Cubic BaAg5 from first principles

BaAg5 was modelled from CaAu5 (F-43m) by replacing Au by Ag, then replacing Ca by Ba.

How was it computed?
We optimised the atoms and lattice with plane-wave r2SCAN in our DFT code, keeping the symmetry. For comparison we relaxed it with the hybrid HSE06 (our DFT code), PBEsol (our DFT code) and the machine-learned potential PET-OMat-S.

Computing times, on virtual CPUs of a shared AMD EPYC server
Method | k-points | One run
r2SCAN (our DFT code) | 9×9×9 | 55 s on 1 CPU
PBEsol (our DFT code) | 9×9×9 | 28 s on 1 CPU
MS2 (GPAW) | 9×9×9 | not given
MN15-L (VASP) | 9×9×9 | not given
HSE06 (our DFT code) | 7×7×7 | 62 s on 8 CPUs
PET-OMat-S | n/a | under 1 s on 1 CPU
One run is the wall time to compute the 6-atom cell from scratch, at fixed geometry with those k-points, plus any analysis of its bands, orbitals and charges, which differs between methods.

HSE06 tends to make a metal's bands too wide and its moments too large, so a GGA is often nearer to measurement. The density of states is a broadened average over interpolated bands, and can be 20% or more from the value at the Fermi level itself.

What does the calculation predict?
Property | r2SCAN | HSE06 | PBEsol | PET-OMat-S
Formation energy (eV/atom) | −0.100 | −0.105 | −0.096 | −0.113
Volume per atom (Å³) | 21.95 | 22.61 | 20.93 | 22.69
Bulk modulus (GPa) | n/a | 51 | 71 | 53
Density of states at E_F (states/eV per atom) | 0.65 | 0.61 | 0.60 | n/a
Shear modulus (GPa) | n/a | n/a | 19 | 7
Debye temperature from elasticity (K) | n/a | n/a | 178 | 108
Highest phonon at Γ (cm⁻¹) | 189 | 179 | 208 | 178

It has no band gap in r2SCAN, and the states at the Fermi level are mainly Ag s and Ag p. It has none in HSE06 either. Local-orbital vdW-DF in the program SIESTA disagrees on the volume per atom, giving 24.36 Å³.

What is known of its stability?
At 0 K, r2SCAN finds no imaginary vibration at the zone centre.

Where are the atoms?
data_BaAg5
_symmetry_space_group_name_H-M 'F-43m'
_symmetry_Int_Tables_number 216
_cell_length_a 8.076
_cell_length_b 8.076
_cell_length_c 8.076
_cell_angle_alpha 90
_cell_angle_beta 90
_cell_angle_gamma 90
loop_
_atom_site_label
_atom_site_fract_x
_atom_site_fract_y
_atom_site_fract_z
Ba1 0 0 0
Ag1 0.25 0.25 0.25
Ag2 0.1237 0.1237 0.6237